Relaxed structures: Ag2Ru5

In Ag2Ru5, every Ru atom was replaced by Rh, Ir or Pt. Each began in the structure of Ag2Ru5, and the atoms and the lattice relaxed within its symmetry.

Ag2Ru5 (I4/mmm), relaxed in r2SCAN (our DFT code):
{"group": "I4/mmm", "cell": {"a": 2.708, "c": 27.835}, "sites": [["Ag", "4e", 0, 0, 0.2902], ["Ru", "2a", 0, 0, 0], ["Ru", "4e", 0, 0, 0.1318], ["Ru", "4e", 0, 0, 0.4315]]}

Ag2Ru5 (I4/mmm), relaxed in N12 (VASP):
{"group": "I4/mmm", "cell": {"a": 2.703, "c": 27.696}, "sites": [["Ag", "4e", 0, 0, 0.2899], ["Ru", "2a", 0, 0, 0], ["Ru", "4e", 0, 0, 0.1322], ["Ru", "4e", 0, 0, 0.4314]]}

Ag2Ru5 (I4/mmm), relaxed in r2SCAN+SOC (our DFT code):
{"group": "I4/mmm", "cell": {"a": 2.709, "c": 27.824}, "sites": [["Ag", "4e", 0, 0, 0.2902], ["Ru", "2a", 0, 0, 0], ["Ru", "4e", 0, 0, 0.1318], ["Ru", "4e", 0, 0, 0.4315]]}

Ag2Pt5 (I4/mmm), relaxed in PBEsol (our DFT code):
{"group": "I4/mmm", "cell": {"a": 2.782, "c": 27.901}, "sites": [["Ag", "4e", 0, 0, 0.2876], ["Pt", "2a", 0, 0, 0], ["Pt", "4e", 0, 0, 0.139], ["Pt", "4e", 0, 0, 0.4307]]}

Ag2Pt5 (I4/mmm), relaxed in N12 (VASP):
{"group": "I4/mmm", "cell": {"a": 2.792, "c": 28.05}, "sites": [["Ag", "4e", 0, 0, 0.2878], ["Pt", "2a", 0, 0, 0], ["Pt", "4e", 0, 0, 0.1387], ["Pt", "4e", 0, 0, 0.4309]]}

Ag2Pt5 (I4/mmm), relaxed in r2SCAN+SOC (our DFT code):
{"group": "I4/mmm", "cell": {"a": 2.797, "c": 28.225}, "sites": [["Ag", "4e", 0, 0, 0.288], ["Pt", "2a", 0, 0, 0], ["Pt", "4e", 0, 0, 0.1384], ["Pt", "4e", 0, 0, 0.4309]]}

Ag2Pt5 (I4/mmm), relaxed in HSE06 (our DFT code):
{"group": "I4/mmm", "cell": {"a": 2.8, "c": 28.083}, "sites": [["Ag", "4e", 0, 0, 0.2888], ["Pt", "2a", 0, 0, 0], ["Pt", "4e", 0, 0, 0.1374], ["Pt", "4e", 0, 0, 0.432]]}

Ag2Pt5 (I4/mmm), held on the lattice of Ag2Ru5, relaxed in r2SCAN (our DFT code):
{"group": "I4/mmm", "cell": {"a": 2.708, "c": 27.834}, "sites": [["Ag", "4e", 0, 0, 0.2866], ["Pt", "2a", 0, 0, 0], ["Pt", "4e", 0, 0, 0.1404], ["Pt", "4e", 0, 0, 0.4299]]}

Ag2Pt5 (I4/mmm), held on the lattice of Ag2Ru5, relaxed in PBEsol (our DFT code):
{"group": "I4/mmm", "cell": {"a": 2.694, "c": 27.559}, "sites": [["Ag", "4e", 0, 0, 0.2864], ["Pt", "2a", 0, 0, 0], ["Pt", "4e", 0, 0, 0.1408], ["Pt", "4e", 0, 0, 0.4297]]}
